Computed properties of Fe2NiRu5 (I4/mmm)

Fe2NiRu5 was modelled from CoNi3 (P4/mmm) by replacing 83.3% of the Ni by Ru in an ordered pattern, then replacing Co by Fe.

Method
We optimised the atoms and lattice with plane-wave r2SCAN in our DFT code, keeping the symmetry. For comparison we relaxed it with PBEsol (our DFT code) and the machine-learned potential PET-OMat-S.

Computing times, on virtual CPUs of a shared AMD EPYC server
Method | k-points | One run
r2SCAN (our DFT code) | 11×11×11 | 1.8 min on 1 CPU
PBEsol (our DFT code) | 11×11×11 | 62 s on 1 CPU
MS0 (VASP) | 11×11×11 | not given
r2SCAN+rVV10 (our DFT code) | 11×11×11 | 73 s on 1 CPU
RPA@PBEsol (VASP) | n/a | not given
PET-OMat-S | n/a | under 1 s on 1 CPU
One run is the wall time to compute the 8-atom cell from scratch, at fixed geometry with those k-points, plus any analysis of its bands, orbitals and charges, which differs between methods. The RPA's time for a cell covers about twenty starts of its program, on the primitive cell and several k-meshes, which count as one run.

The properties listed below are for a state with no moment on Fe or Ni. The density of states is a broadened average over interpolated bands, and can be 20% or more from the value at the Fermi level itself.

Properties
Formation energy (eV/atom): r2SCAN gives 0.320, PBEsol gives 0.140, PET-OMat-S gives 0.156
Volume per atom (Å³): r2SCAN gives 12.33, PBEsol gives 12.20, PET-OMat-S gives 12.66
Bulk modulus (GPa): PBEsol gives 319, PET-OMat-S gives 187
Density of states at E_F (states/eV per atom): r2SCAN gives 1.19, PBEsol gives 1.23
Shear modulus (GPa): PBEsol gives 174, PET-OMat-S gives 136
Debye temperature from elasticity (K): PBEsol gives 560, PET-OMat-S gives 495

It has no band gap in r2SCAN, and the states at the Fermi level are mainly Ru d and Fe d. The hybrid HSE06 in our DFT code has no result, as its electronic state failed the program's own checks.

Stability
At 0 K, r2SCAN finds no imaginary vibration at the zone centre. In r2SCAN it is unstable against its elements. The RPA's numerical error is about 5 meV per atom in a crystal with a clear gap and 15 in one without (40 in a magnetic metal), or at times three times that, so it doesn't resolve smaller differences. Its formation energies count from magnetic elements whose own energies can be 0.1 to 0.2 eV per atom off. In RPA@PBEsol (VASP), at the r2SCAN geometry and so with some strain energy, this crystal's formation energy from the elements is 0.196 eV/atom.

Structure
data_Fe2NiRu5
_symmetry_space_group_name_H-M 'I4/mmm'
_symmetry_Int_Tables_number 139
_cell_length_a 3.669
_cell_length_b 3.669
_cell_length_c 14.66
_cell_angle_alpha 90
_cell_angle_beta 90
_cell_angle_gamma 90
loop_
_atom_site_label
_atom_site_fract_x
_atom_site_fract_y
_atom_site_fract_z
Fe1 0 0 0.2528
Ru1 0 0 0
Ni1 0 0 0.5
Ru2 0 0.5 0.1298